Relaxed structures: RuCu2Al3

One point defect at a time was put into RuCu2Al3: Al vacancy (8-fold site); Ru vacancy; C interstitial. The perfect cell has 24 atoms. Its lattice was held, and the atoms relaxed.

RuCu2Al3 (P4/mmm), relaxed in r2SCAN:
{"group": "P4/mmm", "cell": {"a": 3.011, "c": 8.66}, "sites": [["Al", "1d", 0.5, 0.5, 0.5], ["Al", "2h", 0.5, 0.5, 0.1599], ["Cu", "2g", 0, 0, 0.333], ["Ru", "1a", 0, 0, 0]]}

RuCu2Al3 (P4/mmm), relaxed in r2SCAN+SOC:
{"group": "P4/mmm", "cell": {"a": 3.011, "c": 8.662}, "sites": [["Al", "1d", 0.5, 0.5, 0.5], ["Al", "2h", 0.5, 0.5, 0.1599], ["Cu", "2g", 0, 0, 0.333], ["Ru", "1a", 0, 0, 0]]}

A neutral Al vacancy (8-fold site) in RuCu2Al3 (P4/mmm), 24-atom cell, relaxed in r2SCAN:
{"group": "I4/mmm", "cell": {"a": 6.022, "c": 17.321}, "sites": [["Al", "2a", 0, 0, 0], ["Al", "4c", 0, 0.5, 0], ["Al", "4e", 0, 0, 0.1674], ["Al", "4e", 0, 0, 0.3289], ["Al", "8g", 0, 0.5, 0.1684], ["Cu", "16m", 0.2387, 0.2387, 0.4198], ["Ru", "8f", 0.25, 0.25, 0.25]]}

A neutral Al vacancy (8-fold site) in RuCu2Al3 (P4/mmm), 24-atom cell, relaxed in PBEsol:
{"group": "I4/mmm", "cell": {"a": 6.02, "c": 17.254}, "sites": [["Al", "2a", 0, 0, 0], ["Al", "4c", 0, 0.5, 0], ["Al", "4e", 0, 0, 0.1667], ["Al", "4e", 0, 0, 0.3289], ["Al", "8g", 0, 0.5, 0.168], ["Cu", "16m", 0.2357, 0.2357, 0.4205], ["Ru", "8f", 0.25, 0.25, 0.25]]}

A neutral Al vacancy (8-fold site) in RuCu2Al3 (P4/mmm), 24-atom cell, relaxed in r2SCAN+SOC:
{"group": "I4/mmm", "cell": {"a": 6.022, "c": 17.324}, "sites": [["Al", "2a", 0, 0, 0], ["Al", "4c", 0, 0.5, 0], ["Al", "4e", 0, 0, 0.1675], ["Al", "4e", 0, 0, 0.329], ["Al", "8g", 0, 0.5, 0.1684], ["Cu", "16m", 0.2392, 0.2392, 0.4197], ["Ru", "8f", 0.25, 0.25, 0.25]]}

A neutral Ru vacancy in RuCu2Al3 (P4/mmm), 24-atom cell, relaxed in r2SCAN:
{"group": "I4/mmm", "cell": {"a": 6.022, "c": 17.321}, "sites": [["Al", "8f", 0.25, 0.25, 0.25], ["Al", "16m", 0.2447, 0.2447, 0.0793], ["Cu", "4e", 0, 0, 0.1696], ["Cu", "4e", 0, 0, 0.3341], ["Cu", "8g", 0, 0.5, 0.1644], ["Ru", "2b", 0, 0, 0.5], ["Ru", "4c", 0, 0.5, 0]]}

A neutral Ru vacancy in RuCu2Al3 (P4/mmm), 24-atom cell, relaxed in PBEsol:
{"group": "I4/mmm", "cell": {"a": 6.02, "c": 17.254}, "sites": [["Al", "8f", 0.25, 0.25, 0.25], ["Al", "16m", 0.244, 0.244, 0.0793], ["Cu", "4e", 0, 0, 0.1699], ["Cu", "4e", 0, 0, 0.3345], ["Cu", "8g", 0, 0.5, 0.1644], ["Ru", "2b", 0, 0, 0.5], ["Ru", "4c", 0, 0.5, 0]]}

A neutral Ru vacancy in RuCu2Al3 (P4/mmm), 24-atom cell, relaxed in r2SCAN+SOC:
{"group": "I4/mmm", "cell": {"a": 6.022, "c": 17.324}, "sites": [["Al", "8f", 0.25, 0.25, 0.25], ["Al", "16m", 0.2447, 0.2447, 0.0793], ["Cu", "4e", 0, 0, 0.1696], ["Cu", "4e", 0, 0, 0.3341], ["Cu", "8g", 0, 0.5, 0.1645], ["Ru", "2b", 0, 0, 0.5], ["Ru", "4c", 0, 0.5, 0]]}

A neutral C interstitial in RuCu2Al3 (P4/mmm), 24-atom cell, relaxed in r2SCAN:
25
Lattice="0 6.0222 0 -6.0222 0 0 3.0111 3.0111 8.6604" pbc="T T T"
Ru -5.994 3.002 0.045
Ru -2.919 3.002 0.045
Al -4.456 4.428 1.304
Al -1.445 1.412 1.404
Al -4.456 1.57 1.359
Al -1.445 4.625 1.4
Cu -3.317 5.936 2.798
Cu 0.427 5.936 2.798
Cu -2.885 3.052 2.917
Cu -0.006 3.052 2.917
C -1.445 6.086 2.962
Al -1.445 4.641 4.337
Al -1.445 7.47 4.348
Al -4.456 1.57 4.368
Al -4.456 4.438 4.425
Cu -2.833 3.009 5.712
Cu -0.058 3.009 5.712
Cu -3.049 6.031 5.867
Cu 0.158 6.031 5.867
Al 1.566 4.473 7.277
Al -1.445 4.579 7.258
Al -1.445 7.463 7.253
Al 1.566 7.567 7.281
Ru -2.912 3.009 8.576
Ru 0.021 3.009 8.576

A neutral C interstitial in RuCu2Al3 (P4/mmm), 24-atom cell, relaxed in PBEsol:
25
Lattice="0 6.0198 0 -6.0198 0 0 3.0099 3.0099 8.6268" pbc="T T T"
Ru -5.994 3.002 0.044
Ru -2.915 3.002 0.044
Al -4.455 4.425 1.311
Al -1.445 1.413 1.398
Al -4.455 1.574 1.356
Al -1.445 4.622 1.394
Cu -3.315 5.949 2.791
Cu 0.425 5.949 2.791
Cu -2.864 3.044 2.904
Cu -0.025 3.044 2.904
C -1.445 6.07 2.95
Al -4.455 1.579 4.348
Al -1.445 4.634 4.334
Al -1.445 7.46 4.34
Al -4.455 4.428 4.396
Cu -2.828 3.007 5.69
Cu -0.062 3.007 5.69
Cu -3.063 6.028 5.843
Cu 0.173 6.028 5.843
Al 1.565 4.467 7.246
Al -1.445 4.582 7.225
Al -1.445 7.457 7.222
Al 1.565 7.569 7.25
Ru -2.907 3.008 8.541
Ru 0.018 3.008 8.541

A neutral C interstitial in RuCu2Al3 (P4/mmm), 24-atom cell, relaxed in r2SCAN+SOC:
25
Lattice="0 6.0221 0 -6.0221 0 0 3.0111 3.0111 8.6619" pbc="T T T"
Ru -5.994 3.001 0.045
Ru -2.919 3.001 0.045
Al -4.456 4.427 1.303
Al -1.445 1.413 1.405
Al -4.456 1.57 1.361
Al -1.445 4.624 1.4
Cu -3.317 5.933 2.797
Cu 0.426 5.933 2.797
Cu -2.887 3.054 2.918
Cu -0.004 3.054 2.918
C -1.445 6.087 2.962
Al -1.445 4.642 4.337
Al -1.445 7.471 4.349
Al -4.456 1.569 4.368
Al -4.456 4.44 4.427
Cu -2.833 3.009 5.713
Cu -0.058 3.009 5.713
Cu -3.048 6.032 5.868
Cu 0.158 6.032 5.868
Al 1.566 4.473 7.278
Al -1.445 4.579 7.259
Al -1.445 7.464 7.255
Al 1.566 7.566 7.283
Ru -2.912 3.009 8.578
Ru 0.022 3.009 8.578
